Relaxed structures: Zr4WC5

A uniaxial stress strained Zr4WC5 along [0001]. Positive strain is tensile. Indices refer to the conventional cell of the ordered crystal (R-3m). On the cubic axes of the simpler crystal in which Zr and W aren't told apart, [0001] is of the type <111>. The atoms and the rest of the lattice relaxed, so that the only stress is the imposed one.

Zr4WC5 (R-3m), -1.2% uniaxial strain along [0001], relaxed in PBEsol (VASP):
{"group": "R-3m", "cell": {"a": 3.259, "c": 39.372}, "sites": [["C", "3a", 0, 0, 0], ["C", "6c", 0, 0, 0.196], ["C", "6c", 0, 0, 0.4019], ["W", "3b", 0, 0, 0.5], ["Zr", "6c", 0, 0, 0.1025], ["Zr", "6c", 0, 0, 0.2992]]}

Zr4WC5 (R-3m), +1.2% uniaxial strain along [0001], relaxed in PBEsol (VASP):
{"group": "R-3m", "cell": {"a": 3.239, "c": 40.328}, "sites": [["C", "3a", 0, 0, 0], ["C", "6c", 0, 0, 0.1962], ["C", "6c", 0, 0, 0.4019], ["W", "3b", 0, 0, 0.5], ["Zr", "6c", 0, 0, 0.1023], ["Zr", "6c", 0, 0, 0.2993]]}

Zr4WC5 (R-3m), +2.4% uniaxial strain along [0001], relaxed in PBEsol (VASP):
{"group": "R-3m", "cell": {"a": 3.23, "c": 40.806}, "sites": [["C", "3a", 0, 0, 0], ["C", "6c", 0, 0, 0.1962], ["C", "6c", 0, 0, 0.4019], ["W", "3b", 0, 0, 0.5], ["Zr", "6c", 0, 0, 0.1022], ["Zr", "6c", 0, 0, 0.2993]]}

Zr4WC5 (R-3m), +2.4% uniaxial strain along [0001], other dimensions held, relaxed in PBEsol (VASP):
{"group": "R-3m", "cell": {"a": 3.249, "c": 40.806}, "sites": [["C", "3a", 0, 0, 0], ["C", "6c", 0, 0, 0.1961], ["C", "6c", 0, 0, 0.4019], ["W", "3b", 0, 0, 0.5], ["Zr", "6c", 0, 0, 0.1022], ["Zr", "6c", 0, 0, 0.2993]]}
